Relaxed structures: ScIrNiIn

In ScIrNiIn, every Ir atom was replaced by Zn, Ru or Pd. Each began in the structure of ScIrNiIn, and the atoms and the lattice relaxed within its symmetry.

ScIrNiIn (F-43m), relaxed in optPBE-vdW (VASP):
{"group": "F-43m", "cell": {"a": 6.422}, "sites": [["In", "4b", 0, 0, 0.5], ["Ir", "4d", 0.25, 0.25, 0.75], ["Ni", "4c", 0.25, 0.25, 0.25], ["Sc", "4a", 0, 0, 0]]}

ScIrNiIn (F-43m), relaxed in LDA (VASP):
{"group": "F-43m", "cell": {"a": 6.264}, "sites": [["In", "4b", 0, 0, 0.5], ["Ir", "4d", 0.25, 0.25, 0.75], ["Ni", "4c", 0.25, 0.25, 0.25], ["Sc", "4a", 0, 0, 0]]}

ScIrNiIn (F-43m), relaxed in TPSS (VASP):
{"group": "F-43m", "cell": {"a": 6.355}, "sites": [["In", "4b", 0, 0, 0.5], ["Ir", "4d", 0.25, 0.25, 0.75], ["Ni", "4c", 0.25, 0.25, 0.25], ["Sc", "4a", 0, 0, 0]]}

ScIrNiIn (F-43m), relaxed in HSE06 (our DFT code):
{"group": "F-43m", "cell": {"a": 6.35}, "sites": [["In", "4b", 0, 0, 0.5], ["Ir", "4d", 0.25, 0.25, 0.75], ["Ni", "4c", 0.25, 0.25, 0.25], ["Sc", "4a", 0, 0, 0]]}

ScIrNiIn (F-43m), relaxed in BLYP (SIESTA):
{"group": "F-43m", "cell": {"a": 6.481}, "sites": [["In", "4b", 0, 0, 0.5], ["Ir", "4d", 0.25, 0.25, 0.75], ["Ni", "4c", 0.25, 0.25, 0.25], ["Sc", "4a", 0, 0, 0]]}

ScZnNiIn (F-43m), relaxed in PBEsol (our DFT code):
{"group": "F-43m", "cell": {"a": 6.333}, "sites": [["In", "4b", 0, 0, 0.5], ["Ni", "4c", 0.25, 0.25, 0.25], ["Sc", "4a", 0, 0, 0], ["Zn", "4d", 0.25, 0.25, 0.75]]}

ScZnNiIn (F-43m), relaxed in optPBE-vdW (VASP):
{"group": "F-43m", "cell": {"a": 6.459}, "sites": [["In", "4b", 0, 0, 0.5], ["Ni", "4c", 0.25, 0.25, 0.25], ["Sc", "4a", 0, 0, 0], ["Zn", "4d", 0.25, 0.25, 0.75]]}

ScZnNiIn (F-43m), relaxed in LDA (VASP):
{"group": "F-43m", "cell": {"a": 6.261}, "sites": [["In", "4b", 0, 0, 0.5], ["Ni", "4c", 0.25, 0.25, 0.25], ["Sc", "4a", 0, 0, 0], ["Zn", "4d", 0.25, 0.25, 0.75]]}

ScZnNiIn (F-43m), relaxed in TPSS (VASP):
{"group": "F-43m", "cell": {"a": 6.36}, "sites": [["In", "4b", 0, 0, 0.5], ["Ni", "4c", 0.25, 0.25, 0.25], ["Sc", "4a", 0, 0, 0], ["Zn", "4d", 0.25, 0.25, 0.75]]}

ScZnNiIn (F-43m), relaxed in HSE06 (our DFT code):
{"group": "F-43m", "cell": {"a": 6.403}, "sites": [["In", "4b", 0, 0, 0.5], ["Ni", "4c", 0.25, 0.25, 0.25], ["Sc", "4a", 0, 0, 0], ["Zn", "4d", 0.25, 0.25, 0.75]]}

ScZnNiIn (F-43m), relaxed in BLYP (SIESTA):
{"group": "F-43m", "cell": {"a": 6.493}, "sites": [["In", "4b", 0, 0, 0.5], ["Ni", "4c", 0.25, 0.25, 0.25], ["Sc", "4a", 0, 0, 0], ["Zn", "4d", 0.25, 0.25, 0.75]]}

ScRuNiIn (F-43m), relaxed in PBEsol (our DFT code):
{"group": "F-43m", "cell": {"a": 6.276}, "sites": [["In", "4b", 0, 0, 0.5], ["Ni", "4c", 0.25, 0.25, 0.25], ["Ru", "4d", 0.25, 0.25, 0.75], ["Sc", "4a", 0, 0, 0]]}

ScRuNiIn (F-43m), relaxed in optPBE-vdW (VASP):
{"group": "F-43m", "cell": {"a": 6.383}, "sites": [["In", "4b", 0, 0, 0.5], ["Ni", "4c", 0.25, 0.25, 0.25], ["Ru", "4d", 0.25, 0.25, 0.75], ["Sc", "4a", 0, 0, 0]]}

ScRuNiIn (F-43m), relaxed in LDA (VASP):
{"group": "F-43m", "cell": {"a": 6.222}, "sites": [["In", "4b", 0, 0, 0.5], ["Ni", "4c", 0.25, 0.25, 0.25], ["Ru", "4d", 0.25, 0.25, 0.75], ["Sc", "4a", 0, 0, 0]]}

ScRuNiIn (F-43m), relaxed in TPSS (VASP):
{"group": "F-43m", "cell": {"a": 6.316}, "sites": [["In", "4b", 0, 0, 0.5], ["Ni", "4c", 0.25, 0.25, 0.25], ["Ru", "4d", 0.25, 0.25, 0.75], ["Sc", "4a", 0, 0, 0]]}

ScRuNiIn (F-43m), relaxed in HSE06 (our DFT code):
{"group": "F-43m", "cell": {"a": 6.31}, "sites": [["In", "4b", 0, 0, 0.5], ["Ni", "4c", 0.25, 0.25, 0.25], ["Ru", "4d", 0.25, 0.25, 0.75], ["Sc", "4a", 0, 0, 0]]}

ScPdNiIn (F-43m), relaxed in PBEsol (our DFT code):
{"group": "F-43m", "cell": {"a": 6.35}, "sites": [["In", "4b", 0, 0, 0.5], ["Ni", "4c", 0.25, 0.25, 0.25], ["Pd", "4d", 0.25, 0.25, 0.75], ["Sc", "4a", 0, 0, 0]]}

ScPdNiIn (F-43m), relaxed in optPBE-vdW (VASP):
{"group": "F-43m", "cell": {"a": 6.465}, "sites": [["In", "4b", 0, 0, 0.5], ["Ni", "4c", 0.25, 0.25, 0.25], ["Pd", "4d", 0.25, 0.25, 0.75], ["Sc", "4a", 0, 0, 0]]}

ScPdNiIn (F-43m), relaxed in LDA (VASP):
{"group": "F-43m", "cell": {"a": 6.287}, "sites": [["In", "4b", 0, 0, 0.5], ["Ni", "4c", 0.25, 0.25, 0.25], ["Pd", "4d", 0.25, 0.25, 0.75], ["Sc", "4a", 0, 0, 0]]}

ScPdNiIn (F-43m), relaxed in TPSS (VASP):
{"group": "F-43m", "cell": {"a": 6.392}, "sites": [["In", "4b", 0, 0, 0.5], ["Ni", "4c", 0.25, 0.25, 0.25], ["Pd", "4d", 0.25, 0.25, 0.75], ["Sc", "4a", 0, 0, 0]]}

ScPdNiIn (F-43m), relaxed in HSE06 (our DFT code):
{"group": "F-43m", "cell": {"a": 6.406}, "sites": [["In", "4b", 0, 0, 0.5], ["Ni", "4c", 0.25, 0.25, 0.25], ["Pd", "4d", 0.25, 0.25, 0.75], ["Sc", "4a", 0, 0, 0]]}

ScPdNiIn (F-43m), relaxed in BLYP (SIESTA):
{"group": "F-43m", "cell": {"a": 6.541}, "sites": [["In", "4b", 0, 0, 0.5], ["Ni", "4c", 0.25, 0.25, 0.25], ["Pd", "4d", 0.25, 0.25, 0.75], ["Sc", "4a", 0, 0, 0]]}
